CdRuPAs (R3m)

The starting structure is that of InP (F-43m), with In replaced by equal parts of Cd and Ru and half of the P replaced by As in one ordered arrangement.

How was it computed?
The DFT code relaxed the cell in PBE, with the DFT code's soft PAW datasets, plane waves to 420 eV, Gaussian smearing of 0.1 eV. A copy was also relaxed with the machine-learned potential PET-OMAD-S.

Computing times, on virtual CPUs of a shared Intel Xeon (Granite Rapids) server
Method | k-points | One run
PBE | 12×12×12 | 2.4 min on 1 CPU
r2SCAN | 12×12×12 | 2.1 min on 1 CPU
PET-OMAD-S | n/a | under 1 s on 1 CPU
One run is the wall time to compute the 4-atom cell from scratch, at fixed geometry with those k-points, plus any analysis of its bands, orbitals and charges, which differs between methods.

A machine-learned potential finds that this structure, once disturbed, distorts and gains at least 133 meV per atom. The density of states is a broadened average over interpolated bands, and can be 20% or more from the value at the Fermi level itself. The formation energy's elemental references include orthorhombic P. The Fermi velocity is from interpolated bands, which at times puts it 10 to 20% too low.

Where are the atoms?
The crystal is trigonal (R3m). Its primitive cell in extended XYZ format, in Å:
4
Lattice="-3.8484 0 0 1.9242 -3.3328 0 1.9242 1.1109 6.8584" pbc="T T T"
P 0 -2.222 4.029
As -1.924 -1.111 1.238
Ru 1.924 -1.111 3.59
Cd 0 -2.222 6.574

What does the calculation predict?
Property | Method and value
Formation energy (eV/atom) | PBE gives 0.064, PET-OMAD-S gives 0.055
Volume per atom (Å³) | PBE gives 21.99, PET-OMAD-S gives 21.03
Density of states at E_F (states/eV per atom) | PBE gives 0.71
Mean Fermi velocity (10⁵ m/s) | PBE gives 4.1

It has no band gap in PBE, and the states at the Fermi level are mainly As p and Ru d.

What is known of its stability?
At 0 K, PET-OMAD-S finds it unstable against strain. In PBE it is unstable against its elements.